Relaxed structures: La2IrIn8

A uniaxial stress strained La2IrIn8 along [110]. Positive strain is tensile. The atoms and the rest of the lattice relaxed, so that the only stress is the imposed one.

La2IrIn8 (P4/mmm), -2% uniaxial strain along [110], relaxed in r2SCAN (VASP):
{"group": "Cmmm", "cell": {"a": 6.558, "b": 6.738, "c": 12.479}, "sites": [["In", "4e", 0.25, 0.25, 0], ["In", "4l", 0, 0.5, 0.1942], ["In", "8m", 0.25, 0.25, 0.3821], ["Ir", "2d", 0, 0, 0.5], ["La", "4k", 0, 0, 0.1949]]}

La2IrIn8 (P4/mmm), -2% uniaxial strain along [110], relaxed in PBEsol (VASP):
{"group": "Cmmm", "cell": {"a": 6.492, "b": 6.669, "c": 12.326}, "sites": [["In", "4e", 0.25, 0.25, 0], ["In", "4l", 0, 0.5, 0.1929], ["In", "8m", 0.25, 0.25, 0.3806], ["Ir", "2d", 0, 0, 0.5], ["La", "4k", 0, 0, 0.1948]]}

La2IrIn8 (P4/mmm), -1% uniaxial strain along [110], relaxed in r2SCAN (VASP):
{"group": "Cmmm", "cell": {"a": 6.625, "b": 6.714, "c": 12.455}, "sites": [["In", "4e", 0.25, 0.25, 0], ["In", "4l", 0, 0.5, 0.1943], ["In", "8m", 0.25, 0.25, 0.3821], ["Ir", "2d", 0, 0, 0.5], ["La", "4k", 0, 0, 0.1953]]}

La2IrIn8 (P4/mmm), -1% uniaxial strain along [110], relaxed in PBEsol (VASP):
{"group": "Cmmm", "cell": {"a": 6.558, "b": 6.646, "c": 12.298}, "sites": [["In", "4e", 0.25, 0.25, 0], ["In", "4l", 0, 0.5, 0.1929], ["In", "8m", 0.25, 0.25, 0.3806], ["Ir", "2d", 0, 0, 0.5], ["La", "4k", 0, 0, 0.1949]]}

La2IrIn8 (P4/mmm), +1% uniaxial strain along [110], relaxed in r2SCAN (VASP):
{"group": "Cmmm", "cell": {"a": 6.672, "b": 6.759, "c": 12.397}, "sites": [["In", "4e", 0.25, 0.25, 0], ["In", "4l", 0, 0.5, 0.1944], ["In", "8m", 0.25, 0.25, 0.3821], ["Ir", "2d", 0, 0, 0.5], ["La", "4k", 0, 0, 0.1956]]}

La2IrIn8 (P4/mmm), +1% uniaxial strain along [110], relaxed in PBEsol (VASP):
{"group": "Cmmm", "cell": {"a": 6.605, "b": 6.691, "c": 12.235}, "sites": [["In", "4e", 0.25, 0.25, 0], ["In", "4l", 0, 0.5, 0.193], ["In", "8m", 0.25, 0.25, 0.3805], ["Ir", "2d", 0, 0, 0.5], ["La", "4k", 0, 0, 0.1951]]}

La2IrIn8 (P4/mmm), +2% uniaxial strain along [110], relaxed in r2SCAN (VASP):
{"group": "Cmmm", "cell": {"a": 6.651, "b": 6.826, "c": 12.366}, "sites": [["In", "4e", 0.25, 0.25, 0], ["In", "4l", 0, 0.5, 0.1944], ["In", "8m", 0.25, 0.25, 0.382], ["Ir", "2d", 0, 0, 0.5], ["La", "4k", 0, 0, 0.1957]]}

La2IrIn8 (P4/mmm), +2% uniaxial strain along [110], relaxed in PBEsol (VASP):
{"group": "Cmmm", "cell": {"a": 6.586, "b": 6.757, "c": 12.199}, "sites": [["In", "4e", 0.25, 0.25, 0], ["In", "4l", 0, 0.5, 0.193], ["In", "8m", 0.25, 0.25, 0.3805], ["Ir", "2d", 0, 0, 0.5], ["La", "4k", 0, 0, 0.1952]]}

La2IrIn8 (P4/mmm), +2% uniaxial strain along [110], other dimensions held, relaxed in r2SCAN (VASP):
{"group": "Cmmm", "cell": {"a": 6.692, "b": 6.826, "c": 12.424}, "sites": [["In", "4e", 0.25, 0.25, 0], ["In", "4l", 0, 0.5, 0.1946], ["In", "8m", 0.25, 0.25, 0.3824], ["Ir", "2d", 0, 0, 0.5], ["La", "4k", 0, 0, 0.1961]]}

La2IrIn8 (P4/mmm), +2% uniaxial strain along [110], other dimensions held, relaxed in PBEsol (VASP):
{"group": "Cmmm", "cell": {"a": 6.625, "b": 6.757, "c": 12.267}, "sites": [["In", "4e", 0.25, 0.25, 0], ["In", "4l", 0, 0.5, 0.1932], ["In", "8m", 0.25, 0.25, 0.3809], ["Ir", "2d", 0, 0, 0.5], ["La", "4k", 0, 0, 0.1956]]}
